Relaxed structures: Ge3Si3N8

In Ge3Si3N8, every Ge atom was replaced by C or Hf. Each began in the structure of Ge3Si3N8, and the atoms and the lattice relaxed within its symmetry.

C3Si3N8 (Pm), unstable to distortion according to a learned potential, relaxed in PBEsol (VASP):
{"group": "Pm", "cell": {"a": 6.94, "b": 2.705, "c": 7.015, "beta": 118.25}, "sites": [["C", "1a", 0.2213, 0, 0.3969], ["C", "1b", 0.4185, 0.5, 0.189], ["C", "1b", 0.8226, 0.5, 0.2247], ["N", "1a", 0.3182, 0, 0.6371], ["N", "1a", 0.3556, 0, 0.0577], ["N", "1a", 0.6713, 0, 0.6438], ["N", "1a", 0.9723, 0, 0.3069], ["N", "1b", 0.0279, 0.5, 0.7301], ["N", "1b", 0.2937, 0.5, 0.3182], ["N", "1b", 0.6668, 0.5, 0.3089], ["N", "1b", 0.7027, 0.5, 0.9945], ["Si", "1a", 0.1784, 0, 0.7819], ["Si", "1a", 0.5921, 0, 0.8324], ["Si", "1b", 0.7585, 0.5, 0.5779]]}
